Zr2PtNiSi2 (R3m)

Zr2PtNiSi2 was built from Ti2PtNiSi2 (R3m; itself made from TiPtSi by substitution) by replacing Ti by Zr.

VASP relaxed the cell in r2SCAN, with PBE PAW potentials (Si, Ni, Zr_sv, Pt), a 450 eV cutoff, Gaussian smearing of 0.02 eV. That geometry also served for the hybrid HSE06 (VASP). A copy was also relaxed with PBEsol (GPAW).

Computing times, on virtual CPUs of a shared Intel Xeon server
Method | k-points | One run
r2SCAN (VASP) | 7×7×7 | not given
PBEsol (GPAW) | 7×7×7 | 6.1 min on 4 CPUs
mBEEF (VASP) | 7×7×7 | not given
B3LYP (VASP) | 4×4×4 | not given
HSE06 (VASP) | 4×4×4 | not given
RPA@r2SCAN (VASP) | n/a | not given
One run is the wall time to compute the 6-atom cell from scratch, at fixed geometry with those k-points, plus any analysis of its bands, orbitals and charges, which differs between methods. Semilocal runs correct the energies, forces and stresses of HSE06 (VASP) for a coarse k-mesh, and a single run's time leaves them out. The RPA's time for a cell covers about twenty starts of its program, on the primitive cell and several k-meshes, which count as one run.

The properties listed below are for a state with no moment on Ni. Spin-orbit coupling is left out of the properties listed below, though the crystal holds Pt. The HSE06 k-mesh is coarse, which can put its gap about 0.05 eV off.

Band gap (eV): r2SCAN gives 1.04, HSE06 gives 1.26, PBEsol gives 0.91
Formation energy (eV/atom): r2SCAN gives −0.994, PBEsol gives −0.949
Volume per atom (Å³): r2SCAN gives 17.63, PBEsol gives 17.30
Bulk modulus (GPa): r2SCAN gives 160, PBEsol gives 162
Harmonic-mean electron mass (m_e): r2SCAN gives 1.476, HSE06 gives 1.068
Harmonic-mean hole mass (m_e): r2SCAN gives 0.77, HSE06 gives 0.67

In r2SCAN the gap is indirect; the valence edge is mainly Zr d and Pt p; the conduction edge is mainly Zr d, Pt d and Ni d. The hybrid B3LYP in the program VASP disagrees on the band gap, giving 1.78 eV.

At 0 K, PBEsol finds no imaginary vibration at the zone centre. The RPA's numerical error is about 5 meV per atom in a crystal with a clear gap and 15 in one without, or at times three times that, so it doesn't resolve smaller differences. Its formation energies count from magnetic elements whose own energies can be 0.1 to 0.2 eV per atom off. In RPA@r2SCAN (VASP), at the r2SCAN geometry, this crystal's formation energy from the elements is −0.882 eV/atom.

The crystal is trigonal (R3m). Its primitive cell in extended XYZ format, in Å:
6
Lattice="-2.1065 3.6485 0 -4.213 0 0 2.1065 -1.2162 6.8816" pbc="T T T"
Si -4.213 2.432 6.83
Si -2.106 1.216 3.509
Zr -4.213 2.432 1.623
Zr 0 0 5.244
Ni -2.106 1.216 6.002
Pt 0 0 2.597